Relaxed structures: AgGaS2

In AgGaS2, one Ag atom in 16 was replaced by Sc or Y. All runs used one cell of 64 atoms, in which the atoms and the lattice relaxed.

AgGaS2 (I-42d), relaxed in r2SCAN+D3(BJ):
{"group": "I-42d", "cell": {"a": 5.729, "c": 10.317}, "sites": [["Ag", "4a", 0, 0, 0], ["Ga", "4b", 0, 0, 0.5], ["S", "8d", 0.2115, 0.25, 0.625]]}

Sc substituting for Ag in AgGaS2 (I-42d), 1 in 16, spin-polarized, relaxed in r2SCAN:
{"group": "I-4", "cell": {"a": 11.519, "c": 20.908}, "sites": [["Ag", "2c", 0, 0.5, 0.25], ["Ag", "4e", 0, 0, 0.2491], ["Ag", "8g", 0.0013, 0.2502, 0.8735], ["Ag", "8g", 0.0015, 0.7491, 0.3757], ["Ag", "8g", 0.2491, 0.2504, 0.5003], ["Ga", "2a", 0, 0, 0], ["Ga", "2b", 0, 0, 0.5], ["Ga", "4f", 0, 0.5, 0.5005], ["Ga", "8g", 0.0006, 0.2481, 0.6239], ["Ga", "8g", 0.0008, 0.75, 0.1242], ["Ga", "8g", 0.247, 0.7479, 0.2511], ["S", "8g", 0.1048, 0.3745, 0.0617], ["S", "8g", 0.1059, 0.3757, 0.5631], ["S", "8g", 0.1067, 0.8754, 0.5624], ["S", "8g", 0.1067, 0.8758, 0.0625], ["S", "8g", 0.1234, 0.645, 0.6892], ["S", "8g", 0.1243, 0.1454, 0.1868], ["S", "8g", 0.1245, 0.6437, 0.1868], ["S", "8g", 0.1246, 0.1434, 0.6874], ["Sc", "2d", 0, 0.5, 0.75]]}

Sc substituting for Ag in AgGaS2 (I-42d), 1 in 16, spin-polarized, relaxed in PBEsol:
{"group": "I-4", "cell": {"a": 11.315, "c": 21.127}, "sites": [["Ag", "2c", 0, 0.5, 0.25], ["Ag", "4e", 0, 0, 0.2491], ["Ag", "8g", 0.0008, 0.2522, 0.8725], ["Ag", "8g", 0.0015, 0.7489, 0.3756], ["Ag", "8g", 0.2494, 0.7497, 0.0002], ["Ga", "2a", 0, 0, 0], ["Ga", "2b", 0, 0, 0.5], ["Ga", "4f", 0, 0.5, 0.5002], ["Ga", "8g", 0.001, 0.7505, 0.1239], ["Ga", "8g", 0.002, 0.2475, 0.6234], ["Ga", "8g", 0.2463, 0.747, 0.2511], ["S", "8g", 0.1086, 0.3741, 0.0617], ["S", "8g", 0.11, 0.3756, 0.5626], ["S", "8g", 0.1104, 0.8754, 0.5624], ["S", "8g", 0.1114, 0.8771, 0.0629], ["S", "8g", 0.1228, 0.6427, 0.6888], ["S", "8g", 0.1239, 0.6397, 0.1865], ["S", "8g", 0.124, 0.1416, 0.1868], ["S", "8g", 0.1246, 0.1393, 0.6874], ["Sc", "2d", 0, 0.5, 0.75]]}

Y substituting for Ag in AgGaS2 (I-42d), 1 in 16, spin-polarized, relaxed in r2SCAN:
{"group": "I-4", "cell": {"a": 11.567, "c": 20.924}, "sites": [["Ag", "2c", 0, 0.5, 0.25], ["Ag", "4e", 0, 0, 0.2486], ["Ag", "8g", 0.0002, 0.7523, 0.8734], ["Ag", "8g", 0.0015, 0.7486, 0.3761], ["Ag", "8g", 0.2482, 0.2511, 0.5001], ["Ga", "2a", 0, 0, 0], ["Ga", "2b", 0, 0, 0.5], ["Ga", "4f", 0, 0.5, 0.501], ["Ga", "8g", 0.0005, 0.7494, 0.1232], ["Ga", "8g", 0.0022, 0.246, 0.6231], ["Ga", "8g", 0.2435, 0.7444, 0.2512], ["S", "8g", 0.1052, 0.3746, 0.0607], ["S", "8g", 0.1061, 0.3759, 0.5638], ["S", "8g", 0.1065, 0.8756, 0.5622], ["S", "8g", 0.1066, 0.8758, 0.0621], ["S", "8g", 0.1223, 0.642, 0.1859], ["S", "8g", 0.1233, 0.1468, 0.1867], ["S", "8g", 0.1248, 0.1425, 0.6876], ["S", "8g", 0.1289, 0.6507, 0.6866], ["Y", "2d", 0, 0.5, 0.75]]}

Y substituting for Ag in AgGaS2 (I-42d), 1 in 16, spin-polarized, relaxed in PBEsol:
{"group": "I-4", "cell": {"a": 11.353, "c": 21.175}, "sites": [["Ag", "2c", 0, 0.5, 0.25], ["Ag", "4e", 0, 0, 0.2486], ["Ag", "8g", 0.0005, 0.7479, 0.872], ["Ag", "8g", 0.0016, 0.7483, 0.3761], ["Ag", "8g", 0.2483, 0.7496, 0.0002], ["Ga", "2a", 0, 0, 0], ["Ga", "2b", 0, 0, 0.5], ["Ga", "4f", 0, 0.5, 0.5002], ["Ga", "8g", 0.001, 0.7506, 0.123], ["Ga", "8g", 0.0039, 0.2445, 0.6222], ["Ga", "8g", 0.2423, 0.743, 0.2516], ["S", "8g", 0.1089, 0.3738, 0.061], ["S", "8g", 0.11, 0.3756, 0.5628], ["S", "8g", 0.1108, 0.876, 0.5618], ["S", "8g", 0.1118, 0.8778, 0.0628], ["S", "8g", 0.1217, 0.6379, 0.1856], ["S", "8g", 0.1232, 0.1422, 0.1866], ["S", "8g", 0.1249, 0.138, 0.6874], ["S", "8g", 0.1282, 0.6502, 0.6862], ["Y", "2d", 0, 0.5, 0.75]]}

Y substituting for Ag in AgGaS2 (I-42d), 1 in 16, spin-polarized, relaxed in r2SCAN+D3(BJ):
{"group": "I-4", "cell": {"a": 11.514, "c": 20.755}, "sites": [["Ag", "2c", 0, 0.5, 0.25], ["Ag", "4e", 0, 0, 0.2481], ["Ag", "8g", 0.0001, 0.7521, 0.8729], ["Ag", "8g", 0.0025, 0.7486, 0.3763], ["Ag", "8g", 0.2476, 0.2516, 0.5001], ["Ga", "2a", 0, 0, 0], ["Ga", "2b", 0, 0, 0.5], ["Ga", "4f", 0, 0.5, 0.5014], ["Ga", "8g", 0.0006, 0.7491, 0.1229], ["Ga", "8g", 0.0019, 0.2456, 0.6234], ["Ga", "8g", 0.2432, 0.7441, 0.251], ["S", "8g", 0.1055, 0.3744, 0.0602], ["S", "8g", 0.1064, 0.3758, 0.5642], ["S", "8g", 0.1071, 0.8759, 0.5622], ["S", "8g", 0.1072, 0.8759, 0.0622], ["S", "8g", 0.1222, 0.6409, 0.1856], ["S", "8g", 0.1232, 0.1468, 0.1866], ["S", "8g", 0.1246, 0.1419, 0.6879], ["S", "8g", 0.1291, 0.6508, 0.6865], ["Y", "2d", 0, 0.5, 0.75]]}
